Sr2RuNbO6 (Fm-3m)

The starting structure is a calculated one from the Alexandria database (agm002366092).

How was it computed?
r2SCAN: meta-GGA DFT (VASP), gave the structure
PBEsol: plane-wave DFT (VASP), relaxed for itself
SevenNet-l3i5: machine-learned potential, relaxed for itself

Computing times, on virtual CPUs of a shared AMD EPYC server
Method | k-points | One run
r2SCAN (VASP) | 7×7×7 | not given
r2SCAN (GPAW) | 7×7×7 | 3.4 min on 8 CPUs
PBEsol (VASP) | 7×7×7 | not given
OFR2 (VASP) | 7×7×7 | not given
SCAN (VASP) | 7×7×7 | not given
SevenNet-l3i5 | n/a | under 1 s on 1 CPU
PBEsol+DMFT (w2dynamics) | 8×8×8 | not given
One run is the wall time to compute the 10-atom cell from scratch, at fixed geometry with those k-points, plus any analysis of its bands, orbitals and charges, which differs between methods. DMFT's k-points and times are for primitive cells, which can have fewer atoms, and one run covers its bands and all the iterations of its loop.

r2SCAN tends to overstate a metal's moments. r2SCAN often misses the gap of magnetic compounds like this one. Bulk Sr2RuNbO6 was computed with parallel spins. At its relaxed geometry under PBEsol, one antiparallel start ends about 35 meV per magnetic atom higher, and no other order was tried.

Where are the atoms?
The crystal is cubic (Fm-3m). Its primitive cell in extended XYZ format, in Å:
10
Lattice="0 3.9833 3.9833 3.9833 0 3.9833 3.9833 3.9833 0" pbc="T T T"
O 2.008 3.983 3.983
O 5.958 3.983 3.983
O 3.983 2.008 3.983
O 3.983 5.958 3.983
O 3.983 3.983 2.008
O 3.983 3.983 5.958
Sr 1.992 1.992 1.992
Sr 5.975 5.975 5.975
Nb 3.983 3.983 3.983
Ru 0 0 0

What does the calculation predict?
Method | Formation energy (eV/atom) | Spin moment per atom (μB) | Volume per atom (Å³) | Bulk modulus (GPa)
r2SCAN | −2.734 | 0.10 | 12.64 | n/a
PBEsol | −2.559 | 0.09 | 12.40 | n/a
SevenNet-l3i5 | −2.357 | n/a | 13.15 | 171

It has no band gap in r2SCAN, and the states at the Fermi level are mainly Ru d. The hybrid HSE06 in the program VASP has no result, as it failed a test of convergence. Dynamical mean-field theory (PBEsol+DMFT in w2dynamics; U = 4.8 eV and J = 0.62 eV on Ru d; a static U of 8 eV on O p) describes the paramagnet at 600 K. Such results depend on U and J, and some true Mott insulators stay metals. The paramagnet is a metal whose quasiparticles are damped, so its mass enhancement is rough. It has a mass enhancement of 2.8 and unscreened d moments of up to 0.8 μB.

What is known of its stability?
At 0 K, SevenNet-l3i5 finds it unstable, with imaginary vibration at the zone centre (down to 112i cm⁻¹).